Hexagonal SmV3Ni2 from first principles

The starting structure is that of CaNi2Zn3 (P6/mmm), with Ca replaced by Sm, and Zn replaced by V.

VASP relaxed the atoms and the lattice in PBE, with PBE PAW potentials (V_pv, Ni_pv, Sm_3), a 520 eV cutoff, Gaussian smearing of 0.1 eV and 3×3×7 k-points along the computed cell's own vectors. The spins are collinear and spin–orbit coupling is left out, so no moment has an orbital part. An atom's moment is the part within a sphere round it, so the atoms' moments needn't add up to the cell's.

Computing times, on virtual CPUs of a shared server
Method | k-points | Work | Runs | Total CPU time
PBE (VASP) | 3×3×7 | 1 cell of 18 atoms, relaxed | 4 | 2.4 h
A total includes any relaxation, mostly from another method's geometry, and further runs for band edges, spin states, other properties or references, whose cells and meshes can differ.

The 4f electrons of Sm are frozen in the core, as in Sm³⁺, so no computed moment includes theirs. By Hund's rules the free ion has 0.71 μB, from spin and orbit together, and a crystal's field can lower that. The PBE formation energy is against the pure elements, each relaxed by the same method, and has no fitted corrections. In a test on known compounds, such values lay typically 0.05 eV per atom from measured enthalpies, and over 0.18 in one case of ten. It doesn't show whether the crystal is stable against other compounds.

The crystal is hexagonal (P6/mmm). Its 18-atom cell in JSON:
{"lattice_angstrom": [[9.0609, 0.0, 0.0], [-4.5304, 7.847, 0.0], [0.0, 0.0, 4.0215]], "species": ["V", "V", "V", "V", "V", "V", "V", "V", "V", "Ni", "Ni", "Ni", "Ni", "Ni", "Ni", "Sm", "Sm", "Sm"], "fractional": [[0.5, 0.0, 0.5], [0.5, 0.5, 0.5], [0.0, 0.5, 0.5], [0.3319, 0.0, 0.0], [0.3319, 0.3319, 0.0], [0.0, 0.6681, 0.0], [0.0, 0.3319, 0.0], [0.6681, 0.6681, 0.0], [0.6681, 0.0, 0.0], [0.1775, 0.355, 0.5], [0.8225, 0.1775, 0.5], [0.355, 0.1775, 0.5], [0.645, 0.8225, 0.5], [0.1775, 0.8225, 0.5], [0.8225, 0.645, 0.5], [0.0, 0.0, 0.5], [0.3333, 0.6667, 0.0], [0.6667, 0.3333, 0.0]]}

Spin moments in μB, without the 4f electrons of Sm, in the same order of atoms:
PBE: 0.00 0.00 0.00 0.00 0.00 0.00 0.00 0.00 0.00 0.00 0.00 0.00 0.00 0.00 0.00 0.00 0.00 0.00

Net spin moment of the 18-atom cell, without the 4f electrons of Sm: PBE gives 0.00 μB
Formation energy: PBE gives 0.008 eV/atom
Volume: PBE gives 15.89 Å³ per atom

In PBE the state given has no atom with a moment of 0.1 μB or more, and no gap or one of under 0.1 eV. Its spins started with sizes of 2.5 μB on V and 1.5 μB on Ni. The crystal was relaxed from a start with parallel spins. No antiparallel start was tried, and one might keep its moments. The relaxation kept the symmetry of the atoms and their starting spins. Any distortions of under 0.02 Å were then averaged out.